Relaxed structures: Li5HF4

Biaxial strain was applied to Li5HF4 in the (0001) plane. Positive strain is tensile. Indices refer to the conventional cell of the ordered crystal (R-3m). On the cubic axes of the simpler crystal in which H and F aren't told apart, (0001) is of the type {111}. The atoms and the rest of the lattice relaxed, so that the only stress is the imposed one.

Li5HF4 (R-3m), relaxed in PBEsol (Quantum ESPRESSO):
{"group": "R-3m", "cell": {"a": 2.831, "c": 34.782}, "sites": [["F", "6c", 0, 0, 0.0997], ["F", "6c", 0, 0, 0.3001], ["H", "3b", 0, 0, 0.5], ["Li", "3a", 0, 0, 0], ["Li", "6c", 0, 0, 0.2004], ["Li", "6c", 0, 0, 0.3999]]}

Li5HF4 (R-3m), relaxed in SG4 (VASP):
{"group": "R-3m", "cell": {"a": 2.839, "c": 34.87}, "sites": [["F", "6c", 0, 0, 0.0999], ["F", "6c", 0, 0, 0.3], ["H", "3b", 0, 0, 0.5], ["Li", "3a", 0, 0, 0], ["Li", "6c", 0, 0, 0.2003], ["Li", "6c", 0, 0, 0.4]]}

Li5HF4 (R-3m), relaxed in LDA (SIESTA):
{"group": "R-3m", "cell": {"a": 2.781, "c": 34.225}, "sites": [["F", "6c", 0, 0, 0.0995], ["F", "6c", 0, 0, 0.3002], ["H", "3b", 0, 0, 0.5], ["Li", "3a", 0, 0, 0], ["Li", "6c", 0, 0, 0.2005], ["Li", "6c", 0, 0, 0.3997]]}

Li5HF4 (R-3m), +1.5% biaxial strain in the (0001) plane, relaxed in HSE06 (VASP):
{"group": "R-3m", "cell": {"a": 2.875, "c": 34.646}, "sites": [["F", "6c", 0, 0, 0.0997], ["F", "6c", 0, 0, 0.3001], ["H", "3b", 0, 0, 0.5], ["Li", "3a", 0, 0, 0], ["Li", "6c", 0, 0, 0.2006], ["Li", "6c", 0, 0, 0.3998]]}

Li5HF4 (R-3m), +1.5% biaxial strain in the (0001) plane, relaxed in PBEsol (Quantum ESPRESSO):
{"group": "R-3m", "cell": {"a": 2.873, "c": 34.605}, "sites": [["F", "6c", 0, 0, 0.0996], ["F", "6c", 0, 0, 0.3001], ["H", "3b", 0, 0, 0.5], ["Li", "3a", 0, 0, 0], ["Li", "6c", 0, 0, 0.2006], ["Li", "6c", 0, 0, 0.3998]]}

Li5HF4 (R-3m), +1.5% biaxial strain in the (0001) plane, relaxed in r2SCAN (VASP):
{"group": "R-3m", "cell": {"a": 2.856, "c": 34.39}, "sites": [["F", "6c", 0, 0, 0.0995], ["F", "6c", 0, 0, 0.3002], ["H", "3b", 0, 0, 0.5], ["Li", "3a", 0, 0, 0], ["Li", "6c", 0, 0, 0.2007], ["Li", "6c", 0, 0, 0.3997]]}

Li5HF4 (R-3m), +1.5% biaxial strain in the (0001) plane, relaxed in SG4 (VASP):
{"group": "R-3m", "cell": {"a": 2.881, "c": 34.703}, "sites": [["F", "6c", 0, 0, 0.0998], ["F", "6c", 0, 0, 0.3], ["H", "3b", 0, 0, 0.5], ["Li", "3a", 0, 0, 0], ["Li", "6c", 0, 0, 0.2004], ["Li", "6c", 0, 0, 0.3999]]}

Li5HF4 (R-3m), +1.5% biaxial strain in the (0001) plane, relaxed in LDA (SIESTA):
{"group": "R-3m", "cell": {"a": 2.822, "c": 34.019}, "sites": [["F", "6c", 0, 0, 0.0993], ["F", "6c", 0, 0, 0.3002], ["H", "3b", 0, 0, 0.5], ["Li", "3a", 0, 0, 0], ["Li", "6c", 0, 0, 0.2007], ["Li", "6c", 0, 0, 0.3996]]}

Li5HF4 (R-3m), +3% biaxial strain in the (0001) plane, relaxed in HSE06 (VASP):
{"group": "R-3m", "cell": {"a": 2.918, "c": 34.482}, "sites": [["F", "6c", 0, 0, 0.0996], ["F", "6c", 0, 0, 0.3001], ["H", "3b", 0, 0, 0.5], ["Li", "3a", 0, 0, 0], ["Li", "6c", 0, 0, 0.2008], ["Li", "6c", 0, 0, 0.3997]]}

Li5HF4 (R-3m), +3% biaxial strain in the (0001) plane, relaxed in PBEsol (Quantum ESPRESSO):
{"group": "R-3m", "cell": {"a": 2.916, "c": 34.424}, "sites": [["F", "6c", 0, 0, 0.0995], ["F", "6c", 0, 0, 0.3001], ["H", "3b", 0, 0, 0.5], ["Li", "3a", 0, 0, 0], ["Li", "6c", 0, 0, 0.2007], ["Li", "6c", 0, 0, 0.3997]]}

Li5HF4 (R-3m), +3% biaxial strain in the (0001) plane, relaxed in r2SCAN (VASP):
{"group": "R-3m", "cell": {"a": 2.898, "c": 34.237}, "sites": [["F", "6c", 0, 0, 0.0993], ["F", "6c", 0, 0, 0.3002], ["H", "3b", 0, 0, 0.5], ["Li", "3a", 0, 0, 0], ["Li", "6c", 0, 0, 0.201], ["Li", "6c", 0, 0, 0.3996]]}

Li5HF4 (R-3m), +3% biaxial strain in the (0001) plane, relaxed in SG4 (VASP):
{"group": "R-3m", "cell": {"a": 2.924, "c": 34.529}, "sites": [["F", "6c", 0, 0, 0.0997], ["F", "6c", 0, 0, 0.3001], ["H", "3b", 0, 0, 0.5], ["Li", "3a", 0, 0, 0], ["Li", "6c", 0, 0, 0.2005], ["Li", "6c", 0, 0, 0.3999]]}

Li5HF4 (R-3m), +3% biaxial strain in the (0001) plane, relaxed in LDA (SIESTA):
{"group": "R-3m", "cell": {"a": 2.864, "c": 33.812}, "sites": [["F", "6c", 0, 0, 0.0992], ["F", "6c", 0, 0, 0.3002], ["H", "3b", 0, 0, 0.5], ["Li", "3a", 0, 0, 0], ["Li", "6c", 0, 0, 0.2008], ["Li", "6c", 0, 0, 0.3995]]}

Li5HF4 (R-3m), +4.5% biaxial strain in the (0001) plane, relaxed in HSE06 (VASP):
{"group": "R-3m", "cell": {"a": 2.96, "c": 34.303}, "sites": [["F", "6c", 0, 0, 0.0995], ["F", "6c", 0, 0, 0.3002], ["H", "3b", 0, 0, 0.5], ["Li", "3a", 0, 0, 0], ["Li", "6c", 0, 0, 0.2009], ["Li", "6c", 0, 0, 0.3997]]}

Li5HF4 (R-3m), +4.5% biaxial strain in the (0001) plane, relaxed in PBEsol (Quantum ESPRESSO):
{"group": "R-3m", "cell": {"a": 2.958, "c": 34.238}, "sites": [["F", "6c", 0, 0, 0.0994], ["F", "6c", 0, 0, 0.3002], ["H", "3b", 0, 0, 0.5], ["Li", "3a", 0, 0, 0], ["Li", "6c", 0, 0, 0.2008], ["Li", "6c", 0, 0, 0.3997]]}

Li5HF4 (R-3m), +4.5% biaxial strain in the (0001) plane, relaxed in r2SCAN (VASP):
{"group": "R-3m", "cell": {"a": 2.94, "c": 34.035}, "sites": [["F", "6c", 0, 0, 0.0993], ["F", "6c", 0, 0, 0.3002], ["H", "3b", 0, 0, 0.5], ["Li", "3a", 0, 0, 0], ["Li", "6c", 0, 0, 0.201], ["Li", "6c", 0, 0, 0.3996]]}

Li5HF4 (R-3m), +4.5% biaxial strain in the (0001) plane, relaxed in SG4 (VASP):
{"group": "R-3m", "cell": {"a": 2.967, "c": 34.35}, "sites": [["F", "6c", 0, 0, 0.0996], ["F", "6c", 0, 0, 0.3001], ["H", "3b", 0, 0, 0.5], ["Li", "3a", 0, 0, 0], ["Li", "6c", 0, 0, 0.2007], ["Li", "6c", 0, 0, 0.3998]]}

Li5HF4 (R-3m), +4.5% biaxial strain in the (0001) plane, relaxed in LDA (SIESTA):
{"group": "R-3m", "cell": {"a": 2.906, "c": 33.597}, "sites": [["F", "6c", 0, 0, 0.0991], ["F", "6c", 0, 0, 0.3003], ["H", "3b", 0, 0, 0.5], ["Li", "3a", 0, 0, 0], ["Li", "6c", 0, 0, 0.201], ["Li", "6c", 0, 0, 0.3994]]}

Li5HF4 (R-3m), +4.5% biaxial strain in the (0001) plane, other dimensions held, relaxed in HSE06 (VASP):
{"group": "R-3m", "cell": {"a": 2.96, "c": 34.809}, "sites": [["F", "6c", 0, 0, 0.0993], ["F", "6c", 0, 0, 0.3002], ["H", "3b", 0, 0, 0.5], ["Li", "3a", 0, 0, 0], ["Li", "6c", 0, 0, 0.2011], ["Li", "6c", 0, 0, 0.3996]]}

Li5HF4 (R-3m), +4.5% biaxial strain in the (0001) plane, other dimensions held, relaxed in PBEsol (Quantum ESPRESSO):
{"group": "R-3m", "cell": {"a": 2.958, "c": 34.781}, "sites": [["F", "6c", 0, 0, 0.0993], ["F", "6c", 0, 0, 0.3002], ["H", "3b", 0, 0, 0.5], ["Li", "3a", 0, 0, 0], ["Li", "6c", 0, 0, 0.201], ["Li", "6c", 0, 0, 0.3996]]}

Li5HF4 (R-3m), +4.5% biaxial strain in the (0001) plane, other dimensions held, relaxed in r2SCAN (VASP):
{"group": "R-3m", "cell": {"a": 2.94, "c": 34.575}, "sites": [["F", "6c", 0, 0, 0.0993], ["F", "6c", 0, 0, 0.3002], ["H", "3b", 0, 0, 0.5], ["Li", "3a", 0, 0, 0], ["Li", "6c", 0, 0, 0.2011], ["Li", "6c", 0, 0, 0.3997]]}

Li5HF4 (R-3m), +4.5% biaxial strain in the (0001) plane, other dimensions held, relaxed in SG4 (VASP):
{"group": "R-3m", "cell": {"a": 2.967, "c": 34.871}, "sites": [["F", "6c", 0, 0, 0.0995], ["F", "6c", 0, 0, 0.3001], ["H", "3b", 0, 0, 0.5], ["Li", "3a", 0, 0, 0], ["Li", "6c", 0, 0, 0.2008], ["Li", "6c", 0, 0, 0.3997]]}

Li5HF4 (R-3m), +4.5% biaxial strain in the (0001) plane, other dimensions held, relaxed in LDA (SIESTA):
{"group": "R-3m", "cell": {"a": 2.906, "c": 34.225}, "sites": [["F", "6c", 0, 0, 0.0989], ["F", "6c", 0, 0, 0.3003], ["H", "3b", 0, 0, 0.5], ["Li", "3a", 0, 0, 0], ["Li", "6c", 0, 0, 0.2011], ["Li", "6c", 0, 0, 0.3993]]}
